Relaxed structures: Pd3In

In Pd3In, every Pd atom was replaced by Cu or Au. Each began in the structure of Pd3In, and the atoms and the lattice relaxed within its symmetry.

Pd3In (Pm-3m), relaxed in mBEEF (VASP):
{"group": "Pm-3m", "cell": {"a": 3.984}, "sites": [["In", "1a", 0, 0, 0], ["Pd", "3c", 0, 0.5, 0.5]]}

Pd3In (Pm-3m), relaxed in r2SCAN+rVV10 (VASP):
{"group": "Pm-3m", "cell": {"a": 3.99}, "sites": [["In", "1a", 0, 0, 0], ["Pd", "3c", 0, 0.5, 0.5]]}

Cu3In (Pm-3m), relaxed in LDA (Quantum ESPRESSO):
{"group": "Pm-3m", "cell": {"a": 3.735}, "sites": [["Cu", "3c", 0, 0.5, 0.5], ["In", "1a", 0, 0, 0]]}

Cu3In (Pm-3m), relaxed in mBEEF (VASP):
{"group": "Pm-3m", "cell": {"a": 3.784}, "sites": [["Cu", "3c", 0, 0.5, 0.5], ["In", "1a", 0, 0, 0]]}

Cu3In (Pm-3m), relaxed in r2SCAN+rVV10 (VASP):
{"group": "Pm-3m", "cell": {"a": 3.798}, "sites": [["Cu", "3c", 0, 0.5, 0.5], ["In", "1a", 0, 0, 0]]}

Au3In (Pm-3m), relaxed in LDA (Quantum ESPRESSO):
{"group": "Pm-3m", "cell": {"a": 4.112}, "sites": [["Au", "3c", 0, 0.5, 0.5], ["In", "1a", 0, 0, 0]]}

Au3In (Pm-3m), relaxed in mBEEF (VASP):
{"group": "Pm-3m", "cell": {"a": 4.15}, "sites": [["Au", "3c", 0, 0.5, 0.5], ["In", "1a", 0, 0, 0]]}

Au3In (Pm-3m), relaxed in r2SCAN+rVV10 (VASP):
{"group": "Pm-3m", "cell": {"a": 4.176}, "sites": [["Au", "3c", 0, 0.5, 0.5], ["In", "1a", 0, 0, 0]]}

Au3In (Pm-3m), held on the lattice of Pd3In, relaxed in r2SCAN (VASP):
{"group": "Pm-3m", "cell": {"a": 4.005}, "sites": [["Au", "3c", 0, 0.5, 0.5], ["In", "1a", 0, 0, 0]]}

Au3In (Pm-3m), held on the lattice of Pd3In, relaxed in PBEsol (VASP):
{"group": "Pm-3m", "cell": {"a": 3.97}, "sites": [["Au", "3c", 0, 0.5, 0.5], ["In", "1a", 0, 0, 0]]}

Au3In (Pm-3m), held on the lattice of Pd3In, relaxed in LDA (Quantum ESPRESSO):
{"group": "Pm-3m", "cell": {"a": 3.932}, "sites": [["Au", "3c", 0, 0.5, 0.5], ["In", "1a", 0, 0, 0]]}

Au3In (Pm-3m), held on the lattice of Pd3In, relaxed in mBEEF (VASP):
{"group": "Pm-3m", "cell": {"a": 3.984}, "sites": [["Au", "3c", 0, 0.5, 0.5], ["In", "1a", 0, 0, 0]]}

Au3In (Pm-3m), held on the lattice of Pd3In, relaxed in r2SCAN+rVV10 (VASP):
{"group": "Pm-3m", "cell": {"a": 3.99}, "sites": [["Au", "3c", 0, 0.5, 0.5], ["In", "1a", 0, 0, 0]]}
